Relaxed structures: Fe3Ni7

Films of Fe3Ni7 were cut with (100) or (110) faces. Each has the bulk's composition, and bare surfaces. Indices refer to the conventional cell of the ordered crystal (C2/m). On the cubic axes of the simpler crystal in which Fe and Ni aren't told apart, (100) is of the type {110} and (110) is of the type {511}. The in-plane lattice was held at the bulk's, and all atoms relaxed.

The (100) surface of Fe3Ni7 (C2/m), 12.4 Å film, spin-polarized, relaxed in r2SCAN:
20
Lattice="3.534 0 0 0 4.9636 0 0 0 24.1324" pbc="T T F"
Ni 1.767 1.183 6.598
Fe 1.767 3.67 6.562
Ni 0 2.434 7.649
Ni 0 4.903 7.656
Ni 1.767 3.668 8.932
Fe 1.767 1.182 8.971
Ni 0 2.427 10.172
Ni 0 4.895 10.201
Ni 1.767 1.176 11.448
Fe 1.767 3.633 11.404
Fe 0 0.064 12.729
Ni 0 2.52 12.685
Ni 1.767 3.765 13.931
Ni 1.767 1.269 13.961
Ni 0 0.028 15.2
Fe 0 2.515 15.162
Ni 1.767 1.263 16.483
Ni 1.767 3.757 16.476
Ni 0 2.513 17.534
Fe 0 0.027 17.571

The (100) surface of Fe3Ni7 (C2/m), 12.4 Å film, spin-polarized, relaxed in PBEsol:
20
Lattice="3.4818 0 0 0 4.9433 0 0 0 24.1324" pbc="T T F"
Ni 1.741 1.233 6.622
Fe 1.741 3.708 6.601
Ni 0 2.478 7.687
Ni 0 4.938 7.69
Fe 1.741 1.234 8.992
Ni 1.741 3.711 8.968
Ni 0 2.466 10.194
Ni 0 4.93 10.212
Ni 1.741 1.21 11.448
Fe 1.741 3.666 11.444
Fe 0 0.016 12.689
Ni 0 2.472 12.685
Ni 1.741 1.215 13.939
Ni 1.741 3.694 13.92
Fe 0 2.448 15.14
Ni 0 4.914 15.165
Ni 1.741 1.204 16.445
Ni 1.741 3.687 16.442
Ni 0 2.449 17.51
Fe 0 4.917 17.531

The (110) surface of Fe3Ni7 (C2/m), 13.4 Å film, spin-polarized, relaxed in r2SCAN:
40
Lattice="4.9636 -0.0419 0 -1.2865 6.4933 0 0 0 25.7428" pbc="T T F"
Ni -0.11 5.72 6.538
Ni 2.405 5.655 6.548
Fe 2.475 3.224 7.07
Ni -0.004 3.383 7.187
Fe -0.024 0.986 7.694
Ni 2.456 0.921 7.762
Ni 3.603 4.976 8.482
Fe 1.121 5.055 8.458
Ni 1.248 2.603 9.127
Ni 3.708 2.563 9.116
Ni 1.188 0.23 9.808
Ni 3.678 0.188 9.819
Fe 2.505 4.233 10.513
Ni -0.005 4.304 10.5
Fe -0.023 1.904 11.167
Ni 2.461 1.879 11.171
Fe 1.127 6.01 11.834
Ni 3.636 5.942 11.854
Ni 3.715 3.531 12.54
Ni 1.243 3.577 12.535
Ni 3.681 1.14 13.208
Ni 1.209 1.186 13.202
Fe 2.51 5.2 13.909
Ni 0.001 5.268 13.889
Ni 2.463 2.838 14.572
Fe -0.017 2.855 14.576
Ni -0.035 0.454 15.243
Fe 2.419 0.483 15.229
Ni 1.245 4.529 15.923
Ni 3.736 4.487 15.935
Ni 3.676 2.114 16.616
Ni 1.215 2.154 16.627
Ni 0.034 6.234 17.261
Fe 2.516 6.155 17.285
Fe -0.016 3.772 18.049
Ni 2.467 3.796 17.981
Ni -0.036 1.376 18.556
Fe 2.449 1.493 18.672
Ni 3.747 5.49 19.204
Ni 1.232 5.555 19.195

The (110) surface of Fe3Ni7 (C2/m), 13.4 Å film, spin-polarized, relaxed in PBEsol:
40
Lattice="4.9433 -0.0004 0 -1.2275 6.425 0 0 0 25.7428" pbc="T T F"
Ni -0.001 5.703 6.61
Ni 2.466 5.688 6.618
Fe 2.493 3.316 7.178
Ni 0.018 3.355 7.254
Fe 0.002 0.957 7.79
Ni 2.469 0.975 7.808
Fe 1.2 5.016 8.5
Ni 3.671 4.975 8.545
Ni 1.26 2.606 9.18
Ni 3.711 2.587 9.173
Ni 1.221 0.25 9.843
Ni 3.688 0.231 9.851
Fe 2.51 4.25 10.542
Ni 0.019 4.268 10.531
Fe 0 1.89 11.191
Ni 2.473 1.885 11.197
Fe 1.205 5.94 11.858
Ni 3.695 5.931 11.864
Ni 1.25 3.55 12.539
Ni 3.713 3.536 12.542
Ni 1.23 1.18 13.201
Ni 3.693 1.166 13.203
Ni 0.02 5.21 13.879
Fe 2.511 5.201 13.884
Ni 2.47 2.831 14.545
Fe 0 2.826 14.552
Ni -0.02 0.448 15.211
Fe 2.433 0.466 15.201
Ni 1.255 4.485 15.892
Ni 3.722 4.466 15.9
Ni 1.232 2.129 16.57
Ni 3.683 2.109 16.562
Fe 2.516 6.124 17.243
Ni 0.044 6.166 17.198
Ni 2.474 3.74 17.935
Fe -0.002 3.759 17.952
Ni -0.018 1.361 18.488
Fe 2.45 1.4 18.565
Ni 3.716 5.438 19.132
Ni 1.249 5.453 19.125
